Crystal record: BeZnI2Br2 (C2)

BeZnI2Br2 was built from BeZnI4 (I222) by replacing 50% of the I by Br in an ordered pattern.

We optimised the atoms and lattice with plane-wave HSE06+D3 in VASP, keeping the symmetry. For comparison we relaxed it with r2SCAN+D3(BJ) (our DFT code) and the machine-learned potential SevenNet-l3i5+D3(BJ).

Computing times, on virtual CPUs of a shared AMD EPYC server
Method | k-points | One run
HSE06+D3 (VASP) | 2×2×2 | not given
r2SCAN+D3(BJ) (our DFT code) | 6×6×6 | 1.8 min on 1 CPU
LAK (VASP) | 6×6×6 | not given
TASK (GPAW) | 6×6×6 | not given
HISS+SOC (our DFT code) | 3×3×3 | 2.8 min on 2 CPUs
HSE06+BSE (VASP) | 5×5×5 | not given
SevenNet-l3i5+D3(BJ) | n/a | under 1 s on 1 CPU
One run is the wall time to compute the 6-atom cell from scratch, at fixed geometry with those k-points, plus any analysis of its bands, orbitals and charges, which differs between methods. Semilocal runs correct the energies, forces and stresses of HSE06+D3 (VASP) for a coarse k-mesh, and a single run's time leaves them out. The time of a method with +BSE in its name includes its semilocal bands and screening, but not the run whose gap it borrows.

Spin-orbit coupling is left out of the properties listed below, though the crystal holds I. The formation energy's elemental references include the Br2 molecule and the I2 molecule. HSE06+D3 (VASP): In tests on layered crystals, this functional mostly had a layer's own lattice within 1%, but put the layers 2 to 3% too far apart. The HSE06+D3 k-mesh is coarse, which can put its gap about 0.1 eV off.

data_BeZnI2Br2
_symmetry_space_group_name_H-M 'C2'
_symmetry_Int_Tables_number 5
_cell_length_a 8.529
_cell_length_b 11.27
_cell_length_c 6.079
_cell_angle_alpha 90
_cell_angle_beta 133.52
_cell_angle_gamma 90
loop_
_atom_site_label
_atom_site_fract_x
_atom_site_fract_y
_atom_site_fract_z
Be1 0 0.4925 0.5
Zn1 0 0.0022 0
Br1 0.2816 0.8854 0.0876
I1 0.27 0.1173 0.5078

At 0 K, HSE06+D3 finds no imaginary vibration at the zone centre. Its HSE06+D3 energy of mixing from BeZnI4 and BeZnBr4 in the I222 structure is +3 meV/atom.

Property | Method and value
Band gap (eV) | HSE06+D3 gives 4.78, r2SCAN+D3(BJ) gives 4.14
Formation energy (eV/atom) | r2SCAN+D3(BJ) gives −1.051, SevenNet-l3i5+D3(BJ) gives −0.956
Volume per atom (Å³) | HSE06+D3 gives 35.31, r2SCAN+D3(BJ) gives 33.03, SevenNet-l3i5+D3(BJ) gives 31.06
Bulk modulus (GPa) | SevenNet-l3i5+D3(BJ) gives 10
Shear modulus (GPa) | SevenNet-l3i5+D3(BJ) gives 5

In HSE06+D3 the gap is nearly direct; the valence edge is mainly I p. Excitons were added by the Bethe-Salpeter equation (HSE06+BSE, in VASP), on PBEsol bands moved rigidly to the gap of HSE06+D3. In tests, such excitons' binding energies lay up to 35% above those of published calculations. The ions are held still. In a polar crystal their screening weakens the real binding, at times severalfold if it is well under 1 eV. The equation's k-mesh and limited bands can put its refractive index 5% off, or 10% near the absorption edge. HSE06's gap is often 1 to 3 eV too narrow in a wide-gap crystal, and about 1 eV in a thin film, which puts the excitons too low by as much, and an index up to 15% too high. In HSE06+BSE, the lowest direct exciton's binding energy is 1.16 eV, the lowest bright exciton's energy is 3.68 eV and the mean refractive index at 589 nm is 2.04. The binding energy counts from the smallest direct gap, and that exciton is bright.